Relaxed structures: Ti3MoN2

In Ti3MoN2, every Mo atom was replaced by Nb, Ta or W. Each began in the structure of Ti3MoN2, and the atoms and the lattice relaxed within its symmetry.

Ti3NbN2 (Imm2), relaxed in PBEsol:
{"group": "Imm2", "cell": {"a": 4.09, "b": 4.239, "c": 8.728}, "sites": [["N", "2a", 0, 0, 0.0032], ["N", "2b", 0, 0.5, 0.7501], ["Nb", "2a", 0, 0, 0.7637], ["Ti", "2a", 0, 0, 0.2319], ["Ti", "2b", 0, 0.5, 0.5163], ["Ti", "2b", 0, 0.5, 0.9848]]}

Ti3TaN2 (Imm2), relaxed in PBEsol:
{"group": "Imm2", "cell": {"a": 4.106, "b": 4.217, "c": 8.7}, "sites": [["N", "2a", 0, 0, 0.0014], ["N", "2b", 0, 0.5, 0.7512], ["Ta", "2a", 0, 0, 0.7629], ["Ti", "2a", 0, 0, 0.2318], ["Ti", "2b", 0, 0.5, 0.516], ["Ti", "2b", 0, 0.5, 0.9867]]}

Ti3WN2 (Imm2), relaxed in PBEsol:
{"group": "Imm2", "cell": {"a": 4.114, "b": 4.173, "c": 8.502}, "sites": [["N", "2a", 0, 0, 0.9962], ["N", "2b", 0, 0.5, 0.7523], ["Ti", "2a", 0, 0, 0.7636], ["Ti", "2b", 0, 0.5, 0.5115], ["Ti", "2b", 0, 0.5, 0.9911], ["W", "2a", 0, 0, 0.2352]]}
